Relaxed structures: Ti5Zn4Al

Films of Ti5Zn4Al with (110) faces were cut to different thicknesses. Each has the bulk's composition, and bare surfaces. The in-plane lattice was held at the bulk's, and all atoms relaxed.

The (110) surface of Ti5Zn4Al (P4/mmm), 4.0 Å film, spin-polarized, relaxed in PBEsol:
20
Lattice="19.1536 0 0 0 3.958 0 0 0 14.9792" pbc="T T F"
Al 9.577 0 6.501
Zn 1.904 0 6.576
Zn 5.714 0 6.574
Zn 13.44 0 6.574
Zn 17.249 0 6.576
Ti 0 1.979 6.572
Ti 3.812 1.979 6.573
Ti 7.632 1.979 6.569
Ti 11.521 1.979 6.569
Ti 15.342 1.979 6.573
Ti 0 0 8.407
Ti 3.812 0 8.406
Ti 7.632 0 8.41
Ti 11.521 0 8.41
Ti 15.342 0 8.406
Zn 1.904 1.979 8.403
Zn 5.714 1.979 8.405
Zn 13.44 1.979 8.405
Zn 17.249 1.979 8.403
Al 9.577 1.979 8.478

The (110) surface of Ti5Zn4Al (P4/mmm), 4.0 Å film, spin-polarized, relaxed in r2SCAN:
20
Lattice="19.594 0 0 0 3.9798 0 0 0 14.9792" pbc="T T F"
Al 9.797 0 6.524
Zn 1.945 0 6.577
Zn 5.835 0 6.58
Zn 13.759 0 6.58
Zn 17.649 0 6.577
Ti 0 1.99 6.579
Ti 3.894 1.99 6.581
Ti 7.805 1.99 6.578
Ti 11.789 1.99 6.578
Ti 15.7 1.99 6.581
Ti 0 0 8.401
Ti 3.894 0 8.398
Ti 7.805 0 8.401
Ti 11.789 0 8.401
Ti 15.7 0 8.398
Zn 1.945 1.99 8.402
Zn 5.835 1.99 8.4
Zn 13.759 1.99 8.4
Zn 17.649 1.99 8.402
Al 9.797 1.99 8.455

The (110) surface of Ti5Zn4Al (P4/mmm), 5.9 Å film, spin-polarized, relaxed in PBEsol:
30
Lattice="19.1536 0 0 0 3.958 0 0 0 16.9584" pbc="T T F"
Al 9.577 0 6.441
Ti 7.628 1.979 6.519
Ti 11.526 1.979 6.519
Zn 1.908 0 6.572
Zn 5.726 0 6.592
Zn 13.428 0 6.592
Zn 17.246 0 6.572
Ti 0 1.979 6.567
Ti 3.819 1.979 6.563
Ti 15.335 1.979 6.563
Ti 0 0 8.479
Ti 3.811 0 8.479
Ti 7.661 0 8.479
Ti 11.493 0 8.479
Ti 15.343 0 8.479
Zn 1.911 1.979 8.479
Zn 5.732 1.979 8.479
Al 9.577 1.979 8.479
Zn 13.421 1.979 8.479
Zn 17.243 1.979 8.479
Zn 1.908 0 10.386
Zn 5.726 0 10.366
Zn 13.428 0 10.366
Zn 17.246 0 10.386
Ti 0 1.979 10.391
Ti 3.819 1.979 10.396
Ti 7.628 1.979 10.439
Ti 11.526 1.979 10.439
Ti 15.335 1.979 10.396
Al 9.577 0 10.518

The (110) surface of Ti5Zn4Al (P4/mmm), 7.9 Å film, spin-polarized, relaxed in PBEsol:
40
Lattice="19.1536 0 0 0 3.958 0 0 0 18.9375" pbc="T T F"
Al 9.577 0 6.448
Ti 3.805 1.979 6.545
Ti 7.608 1.979 6.539
Ti 11.546 1.979 6.539
Ti 15.349 1.979 6.545
Zn 1.906 0 6.577
Zn 5.716 0 6.593
Zn 13.438 0 6.593
Zn 17.248 0 6.577
Ti 0 1.979 6.554
Al 9.577 1.979 8.424
Ti 0 0 8.459
Ti 3.802 0 8.464
Ti 7.636 0 8.484
Ti 11.517 0 8.484
Ti 15.352 0 8.464
Zn 1.902 1.979 8.494
Zn 5.706 1.979 8.483
Zn 13.448 1.979 8.483
Zn 17.252 1.979 8.494
Zn 1.902 0 10.444
Zn 17.252 0 10.444
Zn 5.706 0 10.455
Al 9.577 0 10.514
Zn 13.448 0 10.455
Ti 0 1.979 10.479
Ti 3.802 1.979 10.474
Ti 7.636 1.979 10.454
Ti 11.517 1.979 10.454
Ti 15.352 1.979 10.474
Zn 5.716 1.979 12.345
Zn 13.438 1.979 12.345
Ti 0 0 12.384
Ti 3.805 0 12.392
Ti 7.608 0 12.398
Ti 11.546 0 12.398
Ti 15.349 0 12.392
Zn 1.906 1.979 12.36
Zn 17.248 1.979 12.36
Al 9.577 1.979 12.489
